Relaxed structures: Mn2Sb

Biaxial strain was applied to Mn2Sb in the (001) plane. Positive strain is tensile. The atoms and the rest of the lattice relaxed, so that the only stress is the imposed one.

Mn2Sb (P4/nmm), spin-polarized, relaxed in PBE (VASP):
{"group": "P4/nmm", "origin": 2, "cell": {"a": 3.904, "c": 6.516}, "sites": [["Mn", "2a", 0.25, 0.75, 0], ["Mn", "2c", 0.25, 0.25, 0.7247], ["Sb", "2c", 0.25, 0.25, 0.2986]]}

Mn2Sb (P4/nmm), -0.8% biaxial strain in the (001) plane, spin-polarized, relaxed in PBE (VASP):
{"group": "P4/nmm", "origin": 2, "cell": {"a": 3.873, "c": 6.548}, "sites": [["Mn", "2a", 0.25, 0.75, 0], ["Mn", "2c", 0.25, 0.25, 0.7246], ["Sb", "2c", 0.25, 0.25, 0.3001]]}

Mn2Sb (P4/nmm), -1.6% biaxial strain in the (001) plane, spin-polarized, relaxed in PBE (VASP):
{"group": "P4/nmm", "origin": 2, "cell": {"a": 3.842, "c": 6.579}, "sites": [["Mn", "2a", 0.25, 0.75, 0], ["Mn", "2c", 0.25, 0.25, 0.7252], ["Sb", "2c", 0.25, 0.25, 0.3018]]}

Mn2Sb (P4/nmm), -2.4% biaxial strain in the (001) plane, spin-polarized, relaxed in PBE (VASP):
{"group": "P4/nmm", "origin": 2, "cell": {"a": 3.811, "c": 6.611}, "sites": [["Mn", "2a", 0.25, 0.75, 0], ["Mn", "2c", 0.25, 0.25, 0.726], ["Sb", "2c", 0.25, 0.25, 0.3036]]}

Mn2Sb (P4/nmm), -2.4% biaxial strain in the (001) plane, other dimensions held, spin-polarized, relaxed in PBE (VASP):
{"group": "P4/nmm", "origin": 2, "cell": {"a": 3.811, "c": 6.517}, "sites": [["Mn", "2a", 0.25, 0.75, 0], ["Mn", "2c", 0.25, 0.25, 0.7257], ["Sb", "2c", 0.25, 0.25, 0.3039]]}
